Relaxed structures: RuSe2

Films of RuSe2 with (001) faces were cut to different thicknesses. Each has the bulk's composition, and bare surfaces. The in-plane lattice was held at the bulk's, and all atoms relaxed.

The (001) surface of RuSe2 (Pa-3), 6.0 Å film, relaxed in r2SCAN (VASP):
12
Lattice="5.9713 0 0 0 5.9713 0 0 0 17.4418" pbc="T T F"
Se 5.222 2.215 6.54
Se 3.735 5.201 6.54
Ru 5.911 0.04 7.369
Ru 3.046 3.026 7.369
Se 2.253 0.73 7.89
Se 0.732 3.716 7.89
Se 5.239 0.73 9.552
Se 3.718 3.716 9.552
Ru 2.926 0.04 10.072
Ru 0.06 3.026 10.072
Se 2.237 2.215 10.901
Se 0.749 5.201 10.901

The (001) surface of RuSe2 (Pa-3), 6.0 Å film, relaxed in PBEsol (VASP):
12
Lattice="5.9191 0 0 0 5.9191 0 0 0 17.4418" pbc="T T F"
Se 5.153 2.185 6.553
Se 3.726 5.144 6.553
Ru 5.859 0.038 7.381
Ru 3.019 2.997 7.381
Se 2.221 0.737 7.893
Se 0.738 3.697 7.893
Se 5.181 0.737 9.549
Se 3.698 3.697 9.549
Ru 2.9 0.038 10.06
Ru 0.06 2.997 10.06
Se 2.193 2.185 10.889
Se 0.766 5.144 10.889

The (001) surface of RuSe2 (Pa-3), 9.0 Å film, relaxed in r2SCAN (VASP):
18
Lattice="5.9713 0 0 0 5.9713 0 0 0 20.4311" pbc="T T F"
Se 5.234 2.265 6.542
Se 3.723 5.251 6.542
Ru 5.917 0.087 7.347
Ru 3.04 3.073 7.347
Se 2.267 0.767 7.908
Se 0.718 3.753 7.908
Se 5.243 0.73 9.498
Se 3.714 3.715 9.498
Ru 2.986 0 10.216
Ru 0 2.986 10.216
Se 2.258 2.256 10.933
Se 0.728 5.242 10.933
Se 5.253 2.218 12.523
Se 3.704 5.204 12.523
Ru 2.931 2.899 13.084
Ru 0.055 5.884 13.084
Se 2.248 0.721 13.889
Se 0.737 3.706 13.889

The (001) surface of RuSe2 (Pa-3), 9.0 Å film, relaxed in PBEsol (VASP):
18
Lattice="5.9191 0 0 0 5.9191 0 0 0 20.4311" pbc="T T F"
Se 5.167 2.224 6.567
Se 3.712 5.183 6.567
Ru 5.869 0.071 7.368
Ru 3.009 3.031 7.368
Se 2.24 0.761 7.934
Se 0.719 3.72 7.934
Se 5.189 0.731 9.498
Se 3.69 3.691 9.498
Ru 2.96 0 10.216
Ru 0 2.96 10.216
Se 2.23 2.228 10.933
Se 0.73 5.188 10.933
Se 5.2 2.199 12.497
Se 3.679 5.159 12.497
Ru 2.91 2.888 13.063
Ru 0.05 5.848 13.063
Se 2.208 0.736 13.864
Se 0.752 3.696 13.864

The (001) surface of RuSe2 (Pa-3), 12.0 Å film, relaxed in r2SCAN (VASP):
24
Lattice="5.9713 0 0 0 5.9713 0 0 0 23.4204" pbc="T T F"
Se 5.235 2.239 6.548
Se 3.722 5.225 6.548
Ru 5.915 0.062 7.353
Ru 3.042 3.048 7.353
Se 2.264 0.742 7.909
Se 0.721 3.728 7.909
Se 5.248 0.704 9.506
Se 3.709 3.69 9.506
Ru 0.005 2.964 10.211
Ru 2.981 5.949 10.211
Se 2.269 2.246 10.943
Se 0.717 5.232 10.943
Se 5.254 2.246 12.478
Se 3.703 5.232 12.478
Ru 2.991 2.964 13.209
Ru 5.966 5.949 13.209
Se 2.262 0.704 13.915
Se 0.724 3.69 13.915
Se 5.25 0.742 15.512
Se 3.707 3.728 15.512
Ru 2.929 0.062 16.068
Ru 0.056 3.048 16.068
Se 2.249 2.239 16.872
Se 0.737 5.225 16.872

The (001) surface of RuSe2 (Pa-3), 12.0 Å film, relaxed in PBEsol (VASP):
24
Lattice="5.9191 0 0 0 5.9191 0 0 0 23.4204" pbc="T T F"
Se 5.169 2.207 6.584
Se 3.709 5.166 6.584
Ru 5.866 0.055 7.383
Ru 3.012 3.014 7.383
Se 2.236 0.743 7.947
Se 0.724 3.703 7.947
Se 5.191 0.71 9.516
Se 3.687 3.67 9.516
Ru 0.007 2.942 10.22
Ru 2.953 5.901 10.22
Se 2.242 2.222 10.958
Se 0.718 5.182 10.958
Se 5.201 2.222 12.462
Se 3.678 5.182 12.462
Ru 2.966 2.942 13.2
Ru 5.912 5.901 13.2
Se 2.232 0.71 13.904
Se 0.728 3.67 13.904
Se 5.195 0.743 15.474
Se 3.683 3.703 15.474
Ru 2.907 0.055 16.037
Ru 0.053 3.014 16.037
Se 2.21 2.207 16.836
Se 0.75 5.166 16.836
